Relaxed structures: Cd2SSe

Biaxial strain was applied to Cd2SSe in the (001) plane. Positive strain is tensile. The atoms and the rest of the lattice relaxed, so that the only stress is the imposed one.

Cd2SSe (P-4m2), relaxed in revTPSS (VASP):
{"group": "P-4m2", "cell": {"a": 4.263, "c": 6.027}, "sites": [["Cd", "2g", 0, 0.5, 0.2385], ["S", "1b", 0.5, 0.5, 0], ["Se", "1d", 0, 0, 0.5]]}

Cd2SSe (P-4m2), -0.8% biaxial strain in the (001) plane, relaxed in PBEsol (Quantum ESPRESSO):
{"group": "P-4m2", "cell": {"a": 4.181, "c": 6.03}, "sites": [["Cd", "2g", 0, 0.5, 0.238], ["S", "1b", 0.5, 0.5, 0], ["Se", "1d", 0, 0, 0.5]]}

Cd2SSe (P-4m2), -0.8% biaxial strain in the (001) plane, relaxed in PBE (GPAW):
{"group": "P-4m2", "cell": {"a": 4.243, "c": 6.117}, "sites": [["Cd", "2g", 0, 0.5, 0.2382], ["S", "1b", 0.5, 0.5, 0], ["Se", "1d", 0, 0, 0.5]]}

Cd2SSe (P-4m2), -0.8% biaxial strain in the (001) plane, relaxed in revTPSS (VASP):
{"group": "P-4m2", "cell": {"a": 4.229, "c": 6.098}, "sites": [["Cd", "2g", 0, 0.5, 0.2387], ["S", "1b", 0.5, 0.5, 0], ["Se", "1d", 0, 0, 0.5]]}

Cd2SSe (P-4m2), -1.6% biaxial strain in the (001) plane, relaxed in PBEsol (Quantum ESPRESSO):
{"group": "P-4m2", "cell": {"a": 4.147, "c": 6.098}, "sites": [["Cd", "2g", 0, 0.5, 0.2382], ["S", "1b", 0.5, 0.5, 0], ["Se", "1d", 0, 0, 0.5]]}

Cd2SSe (P-4m2), -1.6% biaxial strain in the (001) plane, relaxed in PBE (GPAW):
{"group": "P-4m2", "cell": {"a": 4.209, "c": 6.183}, "sites": [["Cd", "2g", 0, 0.5, 0.2383], ["S", "1b", 0.5, 0.5, 0], ["Se", "1d", 0, 0, 0.5]]}

Cd2SSe (P-4m2), -1.6% biaxial strain in the (001) plane, relaxed in revTPSS (VASP):
{"group": "P-4m2", "cell": {"a": 4.195, "c": 6.168}, "sites": [["Cd", "2g", 0, 0.5, 0.2389], ["S", "1b", 0.5, 0.5, 0], ["Se", "1d", 0, 0, 0.5]]}

Cd2SSe (P-4m2), -2.4% biaxial strain in the (001) plane, relaxed in PBEsol (Quantum ESPRESSO):
{"group": "P-4m2", "cell": {"a": 4.113, "c": 6.165}, "sites": [["Cd", "2g", 0, 0.5, 0.2384], ["S", "1b", 0.5, 0.5, 0], ["Se", "1d", 0, 0, 0.5]]}

Cd2SSe (P-4m2), -2.4% biaxial strain in the (001) plane, relaxed in revTPSS (VASP):
{"group": "P-4m2", "cell": {"a": 4.161, "c": 6.237}, "sites": [["Cd", "2g", 0, 0.5, 0.2391], ["S", "1b", 0.5, 0.5, 0], ["Se", "1d", 0, 0, 0.5]]}

Cd2SSe (P-4m2), -2.4% biaxial strain in the (001) plane, other dimensions held, relaxed in PBEsol (Quantum ESPRESSO):
{"group": "P-4m2", "cell": {"a": 4.113, "c": 5.961}, "sites": [["Cd", "2g", 0, 0.5, 0.2377], ["S", "1b", 0.5, 0.5, 0], ["Se", "1d", 0, 0, 0.5]]}

Cd2SSe (P-4m2), -2.4% biaxial strain in the (001) plane, other dimensions held, relaxed in PBE (GPAW):
{"group": "P-4m2", "cell": {"a": 4.174, "c": 6.051}, "sites": [["Cd", "2g", 0, 0.5, 0.2379], ["S", "1b", 0.5, 0.5, 0], ["Se", "1d", 0, 0, 0.5]]}

Cd2SSe (P-4m2), -2.4% biaxial strain in the (001) plane, other dimensions held, relaxed in revTPSS (VASP):
{"group": "P-4m2", "cell": {"a": 4.161, "c": 6.027}, "sites": [["Cd", "2g", 0, 0.5, 0.2384], ["S", "1b", 0.5, 0.5, 0], ["Se", "1d", 0, 0, 0.5]]}
